Relaxed structures: Nb2VNi

A uniaxial stress strained Nb2VNi along [010]. Positive strain is tensile. Indices refer to the conventional cell of the ordered crystal (Ama2). On the cubic axes of the simpler crystal in which Nb and V aren't told apart, [010] is of the type <110>. The atoms and the rest of the lattice relaxed, so that the only stress is the imposed one.

Nb2VNi (Ama2), -1.6% uniaxial strain along [010], relaxed in r2SCAN:
{"group": "Ama2", "cell": {"a": 4.996, "b": 6.85, "c": 6.994}, "sites": [["Nb", "4a", 0, 0, 0.505], ["Nb", "4b", 0.25, 0.1245, 0.1218], ["Ni", "4b", 0.25, 0.2464, 0.7509], ["V", "4b", 0.25, 0.377, 0.3723]]}

Nb2VNi (Ama2), -1.6% uniaxial strain along [010], relaxed in PBEsol:
{"group": "Ama2", "cell": {"a": 4.965, "b": 6.797, "c": 6.945}, "sites": [["Nb", "4a", 0, 0, 0.5046], ["Nb", "4b", 0.25, 0.1245, 0.1221], ["Ni", "4b", 0.25, 0.2461, 0.7508], ["V", "4b", 0.25, 0.3769, 0.3725]]}

Nb2VNi (Ama2), -1.6% uniaxial strain along [010], relaxed in HSE06:
{"group": "Ama2", "cell": {"a": 4.975, "b": 6.834, "c": 6.968}, "sites": [["Nb", "4a", 0, 0, 0.5044], ["Nb", "4b", 0.25, 0.1244, 0.122], ["Ni", "4b", 0.25, 0.244, 0.7511], ["V", "4b", 0.25, 0.3765, 0.3725]]}

Nb2VNi (Ama2), -0.8% uniaxial strain along [010], relaxed in r2SCAN:
{"group": "Ama2", "cell": {"a": 4.99, "b": 6.906, "c": 6.965}, "sites": [["Nb", "4a", 0, 0, 0.5054], ["Nb", "4b", 0.25, 0.1247, 0.1215], ["Ni", "4b", 0.25, 0.2469, 0.7507], ["V", "4b", 0.25, 0.3767, 0.3725]]}

Nb2VNi (Ama2), -0.8% uniaxial strain along [010], relaxed in PBEsol:
{"group": "Ama2", "cell": {"a": 4.959, "b": 6.852, "c": 6.916}, "sites": [["Nb", "4a", 0, 0, 0.5048], ["Nb", "4b", 0.25, 0.1246, 0.1218], ["Ni", "4b", 0.25, 0.2465, 0.7506], ["V", "4b", 0.25, 0.3766, 0.3728]]}

Nb2VNi (Ama2), -0.8% uniaxial strain along [010], relaxed in HSE06:
{"group": "Ama2", "cell": {"a": 4.969, "b": 6.889, "c": 6.937}, "sites": [["Nb", "4a", 0, 0, 0.5053], ["Nb", "4b", 0.25, 0.1244, 0.1214], ["Ni", "4b", 0.25, 0.2455, 0.7508], ["V", "4b", 0.25, 0.3763, 0.3725]]}

Nb2VNi (Ama2), +0.8% uniaxial strain along [010], relaxed in r2SCAN:
{"group": "Ama2", "cell": {"a": 4.98, "b": 7.017, "c": 6.908}, "sites": [["Nb", "4a", 0, 0, 0.5061], ["Nb", "4b", 0.25, 0.1249, 0.1208], ["Ni", "4b", 0.25, 0.248, 0.7502], ["V", "4b", 0.25, 0.3762, 0.3729]]}

Nb2VNi (Ama2), +0.8% uniaxial strain along [010], relaxed in PBEsol:
{"group": "Ama2", "cell": {"a": 4.948, "b": 6.963, "c": 6.859}, "sites": [["Nb", "4a", 0, 0, 0.5054], ["Nb", "4b", 0.25, 0.1248, 0.1213], ["Ni", "4b", 0.25, 0.2474, 0.7502], ["V", "4b", 0.25, 0.3762, 0.3731]]}

Nb2VNi (Ama2), +0.8% uniaxial strain along [010], relaxed in HSE06:
{"group": "Ama2", "cell": {"a": 4.958, "b": 7.0, "c": 6.879}, "sites": [["Nb", "4a", 0, 0, 0.5069], ["Nb", "4b", 0.25, 0.1248, 0.1204], ["Ni", "4b", 0.25, 0.248, 0.7501], ["V", "4b", 0.25, 0.376, 0.3727]]}

Nb2VNi (Ama2), +1.6% uniaxial strain along [010], relaxed in r2SCAN:
{"group": "Ama2", "cell": {"a": 4.975, "b": 7.073, "c": 6.881}, "sites": [["Nb", "4a", 0, 0, 0.5065], ["Nb", "4b", 0.25, 0.1251, 0.1205], ["Ni", "4b", 0.25, 0.2486, 0.75], ["V", "4b", 0.25, 0.376, 0.373]]}

Nb2VNi (Ama2), +1.6% uniaxial strain along [010], relaxed in PBEsol:
{"group": "Ama2", "cell": {"a": 4.943, "b": 7.018, "c": 6.831}, "sites": [["Nb", "4a", 0, 0, 0.5057], ["Nb", "4b", 0.25, 0.1249, 0.1211], ["Ni", "4b", 0.25, 0.2478, 0.75], ["V", "4b", 0.25, 0.376, 0.3733]]}

Nb2VNi (Ama2), +1.6% uniaxial strain along [010], relaxed in HSE06:
{"group": "Ama2", "cell": {"a": 4.953, "b": 7.056, "c": 6.851}, "sites": [["Nb", "4a", 0, 0, 0.5077], ["Nb", "4b", 0.25, 0.125, 0.1199], ["Ni", "4b", 0.25, 0.2493, 0.7497], ["V", "4b", 0.25, 0.3761, 0.3727]]}

Nb2VNi (Ama2), +1.6% uniaxial strain along [010], other dimensions held, relaxed in r2SCAN:
{"group": "Ama2", "cell": {"a": 4.985, "b": 7.073, "c": 6.936}, "sites": [["Nb", "4a", 0, 0, 0.5062], ["Nb", "4b", 0.25, 0.1251, 0.1207], ["Ni", "4b", 0.25, 0.2482, 0.7502], ["V", "4b", 0.25, 0.3763, 0.3729]]}

Nb2VNi (Ama2), +1.6% uniaxial strain along [010], other dimensions held, relaxed in PBEsol:
{"group": "Ama2", "cell": {"a": 4.953, "b": 7.018, "c": 6.887}, "sites": [["Nb", "4a", 0, 0, 0.5055], ["Nb", "4b", 0.25, 0.1249, 0.1212], ["Ni", "4b", 0.25, 0.2474, 0.7501], ["V", "4b", 0.25, 0.3762, 0.3732]]}

Nb2VNi (Ama2), +1.6% uniaxial strain along [010], other dimensions held, relaxed in HSE06:
{"group": "Ama2", "cell": {"a": 4.962, "b": 7.056, "c": 6.908}, "sites": [["Nb", "4a", 0, 0, 0.5073], ["Nb", "4b", 0.25, 0.125, 0.1201], ["Ni", "4b", 0.25, 0.2486, 0.7499], ["V", "4b", 0.25, 0.3763, 0.3727]]}
